Crystal record: Co3CuInBi (P3m1)

Co3CuInBi was modelled from Ni3CuInBi (P3m1; itself made from Ni2In by substitution) by replacing Ni by Co.

How was it computed?
PBEsol: plane-wave DFT (VASP), gave the structure
PET-OMat-S: machine-learned potential, relaxed for itself
r2SCAN: meta-GGA DFT (GPAW), at the PBEsol geometry

Computing times, on virtual CPUs of a shared Intel Xeon server
Method | k-points | One run
PBEsol (VASP) | 10×10×7 | not given
r2SCAN (GPAW) | 10×10×7 | 12 min on 8 CPUs
TM (VASP) | 10×10×7 | not given
PET-OMat-S | n/a | under 1 s on 1 CPU
PBEsol+DMFT (w2dynamics) | 12×12×8 | not given
One run is the wall time to compute the 6-atom cell from scratch, at fixed geometry with those k-points, plus any analysis of its bands, orbitals and charges, which differs between methods. DMFT's k-points and times are for primitive cells, which can have fewer atoms, and one run covers its bands and all the iterations of its loop.

Bulk Co3CuInBi was computed with parallel spins. At its relaxed geometry under PBEsol, the lower of two antiparallel starts ends within 15 meV per magnetic atom, so the true order is left open. A review of the runs doubts the spin moment per atom from LDA (SIESTA), as the smearing may have much effect on the result.

What does the calculation predict?
Formation energy (eV/atom): PBEsol gives 0.293, PET-OMat-S gives 0.334
Spin moment per atom (μB): PBEsol gives 0.21, r2SCAN gives 0.47
Volume per atom (Å³): PBEsol gives 13.97, PET-OMat-S gives 14.65
Bulk modulus (GPa): PET-OMat-S gives 122

It has no band gap in PBEsol, and the states at the Fermi level are mainly Co d. Local-orbital LDA in the program SIESTA disagrees on the spin moment per atom, giving 0.03 μB. Dynamical mean-field theory (PBEsol+DMFT in w2dynamics; U = 7.3 eV and J = 0.88 eV on Co d) describes the paramagnet at 600 K. Such results depend on U and J. The paramagnet is a Fermi liquid. It has a mass enhancement of 1.8 and no large unscreened d moment.

What is known of its stability?
At 0 K, PET-OMat-S finds no imaginary vibration in a supercell of 48 atoms. In PBEsol it is unstable against its elements.

Where are the atoms?
data_Co3CuInBi
_symmetry_space_group_name_H-M 'P3m1'
_symmetry_Int_Tables_number 156
_cell_length_a 4.28
_cell_length_b 4.28
_cell_length_c 5.284
_cell_angle_alpha 90
_cell_angle_beta 90
_cell_angle_gamma 120
loop_
_atom_site_label
_atom_site_fract_x
_atom_site_fract_y
_atom_site_fract_z
Co1 0 0 0.4939
Co2 0.6667 0.3333 0.821
Co3 0.3333 0.6667 0.1897
Cu1 0 0 0.9788
In1 0.3333 0.6667 0.7072
Bi1 0.6667 0.3333 0.3095